Relaxed structures: VFe2Pd6

A uniaxial stress strained VFe2Pd6 along [001]. Positive strain is tensile. Indices refer to the conventional cell of the ordered crystal (Fmmm). On the tetragonal axes of the simpler crystal in which V and Fe aren't told apart, [001] is of the type <110>. The atoms and the rest of the lattice relaxed, so that the only stress is the imposed one.

VFe2Pd6 (Fmmm), -1% uniaxial strain along [001], spin-polarized, relaxed in PBEsol (doubtful):
{"group": "Fmmm", "cell": {"a": 3.849, "b": 11.252, "c": 11.377}, "sites": [["Fe", "8i", 0, 0, 0.3341], ["Pd", "8h", 0, 0.1582, 0.5], ["Pd", "16m", 0, 0.1579, 0.1667], ["V", "4a", 0, 0, 0]]}

VFe2Pd6 (Fmmm), -1% uniaxial strain along [001], spin-polarized, relaxed in r2SCAN (doubtful):
{"group": "Fmmm", "cell": {"a": 3.914, "b": 11.252, "c": 11.628}, "sites": [["Fe", "8i", 0, 0, 0.3361], ["Pd", "8h", 0, 0.1593, 0.5], ["Pd", "16m", 0, 0.157, 0.1674], ["V", "4a", 0, 0, 0]]}

VFe2Pd6 (Fmmm), -2% uniaxial strain along [001], spin-polarized, relaxed in PBEsol (doubtful):
{"group": "Fmmm", "cell": {"a": 3.865, "b": 11.262, "c": 11.296}, "sites": [["Fe", "8h", 0, 0.1661, 0.5], ["Pd", "8i", 0, 0, 0.3418], ["Pd", "16m", 0, 0.1667, 0.158], ["V", "4a", 0, 0, 0]]}

VFe2Pd6 (Fmmm), -2% uniaxial strain along [001], spin-polarized, relaxed in r2SCAN (doubtful):
{"group": "Fmmm", "cell": {"a": 3.927, "b": 11.306, "c": 11.511}, "sites": [["Fe", "8i", 0, 0, 0.3355], ["Pd", "8h", 0, 0.1592, 0.5], ["Pd", "16m", 0, 0.1573, 0.1673], ["V", "4a", 0, 0, 0]]}

VFe2Pd6 (Fmmm), -3% uniaxial strain along [001], spin-polarized, relaxed in PBEsol (doubtful):
{"group": "Fmmm", "cell": {"a": 3.882, "b": 11.147, "c": 11.342}, "sites": [["Fe", "8h", 0, 0.1663, 0.5], ["Pd", "8i", 0, 0, 0.3418], ["Pd", "16m", 0, 0.1666, 0.1581], ["V", "4a", 0, 0, 0]]}

VFe2Pd6 (Fmmm), -3% uniaxial strain along [001], spin-polarized, relaxed in r2SCAN (doubtful):
{"group": "Fmmm", "cell": {"a": 3.941, "b": 11.361, "c": 11.393}, "sites": [["Fe", "8i", 0, 0, 0.3349], ["Pd", "8h", 0, 0.159, 0.5], ["Pd", "16m", 0, 0.1576, 0.1672], ["V", "4a", 0, 0, 0]]}

VFe2Pd6 (Fmmm), -3% uniaxial strain along [001], other dimensions held, spin-polarized, relaxed in PBEsol (doubtful):
{"group": "Fmmm", "cell": {"a": 3.834, "b": 11.147, "c": 11.211}, "sites": [["Fe", "8h", 0, 0.1663, 0.5], ["Pd", "8i", 0, 0, 0.3416], ["Pd", "16m", 0, 0.1667, 0.1583], ["V", "4a", 0, 0, 0]]}

VFe2Pd6 (Fmmm), -3% uniaxial strain along [001], other dimensions held, spin-polarized, relaxed in r2SCAN (doubtful):
{"group": "Fmmm", "cell": {"a": 3.905, "b": 11.197, "c": 11.393}, "sites": [["Fe", "8i", 0, 0, 0.3352], ["Pd", "8h", 0, 0.1594, 0.5], ["Pd", "16m", 0, 0.1577, 0.1673], ["V", "4a", 0, 0, 0]]}
